Relaxed structures: Ti15RhAl8C8

A second Rh atom was put on Ti sites at different distances from the first, in Rh-doped Ti2AlC. All runs used one cell of 32 atoms, in which the atoms and the lattice relaxed.

Ti15RhAl8C8 (P3m1), relaxed in r2SCAN:
{"group": "P3m1", "cell": {"a": 6.076, "c": 13.686}, "sites": [["Al", "1a", 0, 0, 0.2503], ["Al", "1c", "2/3", "1/3", 0.7513], ["Al", "3d", 0.0005, 0.5002, 0.2501], ["Al", "3d", 0.1652, 0.3304, 0.7483], ["C", "1b", "1/3", "2/3", 0.5008], ["C", "1b", "1/3", "2/3", 0.9988], ["C", "3d", 0.3339, 0.167, 0.9994], ["C", "3d", 0.3366, 0.1683, 0.5005], ["Rh", "1a", 0, 0, 0.5943], ["Ti", "1a", 0, 0, 0.9163], ["Ti", "1c", "2/3", "1/3", 0.0828], ["Ti", "1c", "2/3", "1/3", 0.416], ["Ti", "3d", 0.1649, 0.3298, 0.4167], ["Ti", "3d", 0.1669, 0.3337, 0.083], ["Ti", "3d", 0.5001, 0.0003, 0.9139], ["Ti", "3d", 0.5003, 0.0007, 0.5846]]}

Ti15RhAl8C8 (P3m1), relaxed in PBEsol:
{"group": "P3m1", "cell": {"a": 6.041, "c": 13.6}, "sites": [["Al", "1a", 0, 0, 0.2503], ["Al", "1c", "2/3", "1/3", 0.7511], ["Al", "3d", 0.0004, 0.5002, 0.2501], ["Al", "3d", 0.1651, 0.3302, 0.7484], ["C", "1b", "1/3", "2/3", 0.5007], ["C", "1b", "1/3", "2/3", 0.9985], ["C", "3d", 0.334, 0.167, 0.9993], ["C", "3d", 0.3362, 0.1681, 0.5007], ["Rh", "1a", 0, 0, 0.592], ["Ti", "1a", 0, 0, 0.9164], ["Ti", "1c", "2/3", "1/3", 0.0827], ["Ti", "1c", "2/3", "1/3", 0.4168], ["Ti", "3d", 0.0002, 0.5001, 0.5849], ["Ti", "3d", 0.1653, 0.3306, 0.4169], ["Ti", "3d", 0.1669, 0.3338, 0.0828], ["Ti", "3d", 0.5002, 0.0005, 0.914]]}

Ti7RhAl4C4 (C2/m), close pair, relaxed in r2SCAN:
{"group": "C2/m", "cell": {"a": 10.494, "b": 6.017, "c": 13.658, "beta": 90.26}, "sites": [["Al", "4i", 0.0797, 0, 0.7481], ["Al", "4i", 0.0833, 0.5, 0.751], ["Al", "8j", 0.1683, 0.251, 0.2518], ["C", "4g", 0, 0.2508, 0], ["C", "4h", 0, 0.2499, 0.5], ["C", "4i", 0.2459, 0.5, 0.5006], ["C", "4i", 0.2495, 0.5, 0.0006], ["Rh", "4i", 0.0887, 0, 0.4043], ["Ti", "4i", 0.0828, 0.5, 0.4146], ["Ti", "4i", 0.0836, 0.5, 0.0857], ["Ti", "4i", 0.0845, 0, 0.083], ["Ti", "8j", 0.1642, 0.2461, 0.5837], ["Ti", "8j", 0.1662, 0.2505, 0.9145]]}

Ti7RhAl4C4 (C2/m), close pair, relaxed in PBEsol:
{"group": "C2/m", "cell": {"a": 10.437, "b": 5.979, "c": 13.571, "beta": 90.26}, "sites": [["Al", "4i", 0.0795, 0, 0.7483], ["Al", "4i", 0.0833, 0.5, 0.7507], ["Al", "8j", 0.1685, 0.2515, 0.2517], ["C", "4g", 0, 0.2509, 0], ["C", "4h", 0, 0.2473, 0.5], ["C", "4i", 0.2458, 0.5, 0.5011], ["C", "4i", 0.2494, 0.5, 0.0007], ["Rh", "4i", 0.0892, 0, 0.4057], ["Ti", "4i", 0.0827, 0.5, 0.4151], ["Ti", "4i", 0.0835, 0.5, 0.0856], ["Ti", "4i", 0.0846, 0, 0.0829], ["Ti", "8j", 0.1646, 0.2454, 0.584], ["Ti", "8j", 0.1661, 0.2506, 0.9145]]}

Ti7RhAl4C4 (P-3m1), middle pair, relaxed in r2SCAN:
{"group": "P-3m1", "cell": {"a": 6.041, "c": 13.717}, "sites": [["Al", "2d", "1/3", "2/3", 0.752], ["Al", "6i", 0.1669, 0.3339, 0.252], ["C", "1a", 0, 0, 0], ["C", "1b", 0, 0, 0.5], ["C", "3e", 0, 0.5, 0], ["C", "3f", 0, 0.5, 0.5], ["Rh", "2d", "1/3", "2/3", 0.3954], ["Ti", "2d", "1/3", "2/3", 0.0834], ["Ti", "6i", 0.1665, 0.333, 0.9153], ["Ti", "6i", 0.1703, 0.3405, 0.5826]]}

Ti7RhAl4C4 (P-3m1), middle pair, relaxed in PBEsol:
{"group": "P-3m1", "cell": {"a": 6.006, "c": 13.618}, "sites": [["Al", "2d", "1/3", "2/3", 0.2517], ["Al", "6i", 0.1672, 0.3344, 0.7522], ["C", "1a", 0, 0, 0], ["C", "1b", 0, 0, 0.5], ["C", "3e", 0, 0.5, 0], ["C", "3f", 0, 0.5, 0.5], ["Rh", "2d", "1/3", "2/3", 0.8983], ["Ti", "2d", "1/3", "2/3", 0.5834], ["Ti", "6i", 0.1666, 0.3332, 0.4153], ["Ti", "6i", 0.1697, 0.3393, 0.0829]]}

Ti7RhAl4C4 (Aem2), far pair, relaxed in r2SCAN:
{"group": "Aem2", "cell": {"a": 13.673, "b": 6.054, "c": 10.451}, "sites": [["Al", "4a", 0, 0, 0.3337], ["Al", "4b", 0.5, 0, 0.1644], ["Al", "4c", 0.0003, 0.25, 0.5833], ["Al", "4c", 0.4976, 0.25, 0.4191], ["C", "4c", 0.2501, 0.25, 0.2504], ["C", "4c", 0.2522, 0.25, 0.7514], ["C", "8d", 0.251, 0.0017, 0.9992], ["Rh", "4c", 0.3475, 0.25, 0.5823], ["Ti", "4c", 0.1658, 0.25, 0.9163], ["Ti", "4c", 0.1668, 0.25, 0.4184], ["Ti", "4c", 0.3333, 0.25, 0.0836], ["Ti", "8d", 0.1664, 0.0023, 0.6662], ["Ti", "8d", 0.3357, 0.0005, 0.3331]]}

Ti7RhAl4C4 (Aem2), far pair, relaxed in PBEsol:
{"group": "Aem2", "cell": {"a": 13.577, "b": 6.02, "c": 10.392}, "sites": [["Al", "4a", 0, 0, 0.3355], ["Al", "4b", 0.5, 0, 0.1664], ["Al", "4c", 0.0023, 0.25, 0.5809], ["Al", "4c", 0.4998, 0.25, 0.4165], ["C", "4c", 0.2475, 0.25, 0.2487], ["C", "4c", 0.2499, 0.25, 0.7496], ["C", "8d", 0.2487, 0.0014, 0.0008], ["Rh", "4c", 0.1549, 0.25, 0.4177], ["Ti", "4c", 0.1661, 0.25, 0.916], ["Ti", "4c", 0.333, 0.25, 0.582], ["Ti", "4c", 0.3334, 0.25, 0.0837], ["Ti", "8d", 0.1638, 0.0011, 0.6671], ["Ti", "8d", 0.3334, 0.0018, 0.3336]]}
